Relaxed structures: Sr3Ca2O5

One point defect at a time was put into Sr3Ca2O5: O vacancy (next to 1 Ca and 5 Sr); Sr vacancy (site 1 of 2); Ca-on-Sr antisite (site 2 of 2). The perfect cell has 30 atoms. Its lattice was held, and the atoms relaxed.

Sr3Ca2O5 (C2/m), relaxed in LDA (VASP):
{"group": "C2/m", "cell": {"a": 11.574, "b": 3.494, "c": 8.583, "beta": 119.61}, "sites": [["Ca", "4i", 0.1019, 0.5, 0.403], ["O", "2c", 0, 0, 0.5], ["O", "4i", 0.0951, 0.5, 0.89], ["O", "4i", 0.1986, 0, 0.3145], ["Sr", "2a", 0, 0, 0], ["Sr", "4i", 0.1985, 0, 0.7928]]}

A neutral O vacancy (next to 1 Ca and 5 Sr) in Sr3Ca2O5 (C2/m), 30-atom cell, spin-polarized, relaxed in LDA (VASP):
29
Lattice="-5.7869 -5.2408 0.0123 -5.7869 5.2408 0.0123 4.2244 0 -7.4716" pbc="T T T"
Sr -1.579 -1.773 -7.432
Sr -1.579 1.773 -7.432
O -3.128 -3.487 -6.626
O -3.133 0 -6.625
O -3.128 3.487 -6.626
Sr -4.743 -1.755 -5.92
Sr -4.743 1.755 -5.92
Sr 1.075 0 -5.844
O -0.595 -1.751 -5.103
O -6.396 0 -5.122
O -0.595 1.751 -5.103
Ca -2.088 -3.489 -4.452
Ca -2.088 3.489 -4.452
Ca -2.089 0 -4.449
O -3.68 -1.756 -3.732
O -9.434 0 -3.686
O -3.68 1.756 -3.732
Ca -5.302 0 -3.083
Ca -5.256 -3.485 -2.986
Ca -5.256 3.485 -2.986
O -0.962 0 -2.352
O -6.748 -1.751 -2.339
O -6.748 1.751 -2.339
Sr -2.593 -1.778 -1.567
Sr -2.593 1.778 -1.567
Sr -8.385 0 -1.513
O -4.221 -3.493 -0.813
O -4.221 3.493 -0.813
Sr -0.017 0 -0.012

A neutral Sr vacancy (site 1 of 2) in Sr3Ca2O5 (C2/m), 30-atom cell, spin-polarized, relaxed in LDA (VASP):
29
Lattice="-5.7869 -5.2408 0.0123 -5.7869 5.2408 0.0123 4.2244 0 -7.4716" pbc="T T T"
Sr -1.447 -1.813 -7.422
Sr -7.234 0.066 -7.41
Sr -1.622 1.747 -7.433
O -2.996 -0.151 -6.71
O -2.996 3.645 -6.71
O -3.126 -3.494 -6.603
Sr -4.743 -1.667 -5.905
Sr 1.044 -0.08 -5.918
O -0.611 1.747 -5.144
O -0.722 -1.632 -5.028
O -6.509 -0.115 -5.015
Ca -2.04 -3.494 -4.465
Ca -2.169 0.049 -4.469
Ca -2.169 3.445 -4.469
O -3.699 -1.716 -3.723
O -3.699 5.21 -3.723
O -3.639 1.747 -3.59
Ca -5.284 -3.494 -3.064
Ca -5.268 0.034 -3.04
Ca -5.268 3.459 -3.04
O -6.764 -1.753 -2.319
O -0.977 0.006 -2.331
O -6.761 1.747 -2.339
Sr -2.597 -1.752 -1.52
Sr -8.384 0.005 -1.508
Sr -2.588 1.747 -1.457
O -4.263 -3.494 -1.045
O -4.214 0.002 -0.798
O -4.214 3.492 -0.798

A neutral Ca-on-Sr antisite (site 2 of 2) in Sr3Ca2O5 (C2/m), 30-atom cell, relaxed in LDA (VASP):
{"group": "C2/m", "cell": {"a": 11.574, "b": 10.482, "c": 8.583, "beta": 119.61}, "sites": [["Ca", "2a", 0, 0, 0], ["Ca", "4i", 0.1021, 0.5, 0.4032], ["Ca", "8j", 0.1014, 0.1655, 0.4003], ["O", "2c", 0, 0, 0.5], ["O", "4h", 0, 0.3333, 0.5], ["O", "4i", 0.0942, 0.5, 0.8883], ["O", "4i", 0.194, 0, 0.3047], ["O", "8j", 0.0929, 0.1618, 0.8948], ["O", "8j", 0.1994, 0.334, 0.3155], ["Sr", "4g", 0, 0.3321, 0], ["Sr", "4i", 0.1974, 0, 0.7943], ["Sr", "8j", 0.1994, 0.3333, 0.7937]]}
